Crystal record: Y4AuAsSe2 (P-1)

This crystal was modelled from Y4AuAsSe2 (P2/m) by rearranging the Se and Au atoms into a pattern of space group P-1.

How was it computed?
The geometry is from r2SCAN (VASP, 450 eV cutoff) under symmetry constraints. Values from PBEsol (VASP) and the machine-learned potential PET-OMAD-S follow a separate relaxation.

Computing times, on virtual CPUs of a shared Intel Xeon server
Method | k-points | One run
r2SCAN (VASP) | 5×5×5 | not given
r2SCAN (GPAW) | 5×5×5 | 35 min on 8 CPUs
PBEsol (VASP) | 5×5×5 | not given
PET-OMAD-S | n/a | under 1 s on 1 CPU
One run is the wall time to compute the 16-atom cell from scratch, at fixed geometry with those k-points, plus any analysis of its bands, orbitals and charges, which differs between methods.

The density of states is a broadened average over interpolated bands, and can be 20% or more from the value at the Fermi level itself.

Where are the atoms?
The crystal is triclinic (P-1). Its primitive cell in extended XYZ format, in Å:
16
Lattice="-8.2571 -0.0637 -0.0606 -4.0731 7.1376 -0.0406 4.0601 -2.3369 -6.6282" pbc="T T T"
As -6.165 3.537 -0.051
As -2.037 3.569 -0.02
Se 2.03 -1.168 -3.314
Se -0.006 2.4 -3.334
Se -4.135 2.368 -3.365
Se 0 0 0
Au -2.099 -1.2 -3.344
Au -4.129 -0.032 -0.03
Y -0.04 0.018 -5.033
Y -4.161 0.013 -5.067
Y -8.231 4.719 -1.696
Y -4.109 4.724 -1.662
Y -6.187 1.184 -1.682
Y -2.076 1.196 -1.656
Y -6.194 3.541 -5.074
Y -2.083 3.553 -5.048

What does the calculation predict?
Property | Method and value
Formation energy (eV/atom) | r2SCAN gives −1.718, PBEsol gives −1.532, PET-OMAD-S gives −1.521
Volume per atom (Å³) | r2SCAN gives 24.65, PBEsol gives 23.71, PET-OMAD-S gives 23.71
Bulk modulus (GPa) | PET-OMAD-S gives 80
Density of states within 0.4 eV of E_F (states/eV per atom) | r2SCAN gives 0.52, PBEsol gives 0.51

It has no band gap in r2SCAN, and the states at the Fermi level are mainly Y d.

What is known of its stability?
At 0 K, PET-OMAD-S finds no imaginary vibration at the zone centre. In r2SCAN another ordering, of space group Cmmm, lies 6 meV/atom lower.